Zr2TiPtSe8 (P2/m)

The starting structure is that of ZrTiSe4 (P2/m), with 1/2 of the Ti replaced by Pt in one ordered arrangement.

Method
Structure relaxed by r2SCAN+D3(BJ) in the program VASP. Also run on that structure: the hybrid HSE06+D3(BJ) (VASP) and v2-sregTM (VASP). Relaxed separately: rev-vdW-DF2 (VASP).

Computing times, on virtual CPUs of a shared Intel Xeon server
Method | k-points | One run
r2SCAN+D3(BJ) (VASP) | 6×9×3 | not given
r2SCAN+D3(BJ) (GPAW) | 6×9×3 | 6.2 min on 8 CPUs
rev-vdW-DF2 (VASP) | 6×9×3 | not given
v2-sregTM (VASP) | 6×9×3 | not given
HSE06+D3(BJ) (VASP) | 6×10×4 | not given
One run is the wall time to compute the 12-atom cell from scratch, at fixed geometry with those k-points, plus any analysis of its bands, orbitals and charges, which differs between methods. HSE06+D3(BJ) (VASP) takes its exact exchange from every second k-point along each axis.

A machine-learned potential finds that this structure, once disturbed, distorts and gains at least 9 meV per atom. Spin-orbit coupling is left out of the properties listed below, though the crystal holds Pt. v2-sregTM is a simplified and regularised form of Tao and Mo's meta-GGA. v2-sregTM typically makes a semiconductor's gap 0.9 eV too narrow. The density of states is a broadened average over interpolated bands, and can be 20% or more from the value at the Fermi level itself.

Structure
The crystal is monoclinic (P2/m). Its primitive cell in fractional coordinates:
a, b, c = 6.285, 3.711, 12.142 Å; α, β, γ = 90°, 89.03°, 90°
Ti 0 0 0.5
Se 0.3183 0 0.13
Se 0.1574 0.5 0.3761
Se 0.8541 0.5 0.1221
Se 0.6802 0 0.3696
Se 0.3198 0 0.6304
Se 0.1459 0.5 0.8779
Se 0.8426 0.5 0.6239
Se 0.6817 0 0.87
Zr 0.5 0.5 0
Zr 0.5 0.5 0.5
Pt 0 0 0

Properties
Method | Band gap (eV) | Formation energy (eV/atom) | Volume per atom (Å³) | Density of states within 0.4 eV of E_F (states/eV per atom)
r2SCAN+D3(BJ) | 0.03 | −1.164 | 23.60 | n/a
HSE06+D3(BJ) | 0.38 | n/a | n/a | n/a
rev-vdW-DF2 | 0.00 | −1.005 | 23.25 | 0.28
v2-sregTM | 0.00 | n/a | n/a | 0.20

The tight-binding model GFN1-xTB has no result, as it failed a test of convergence.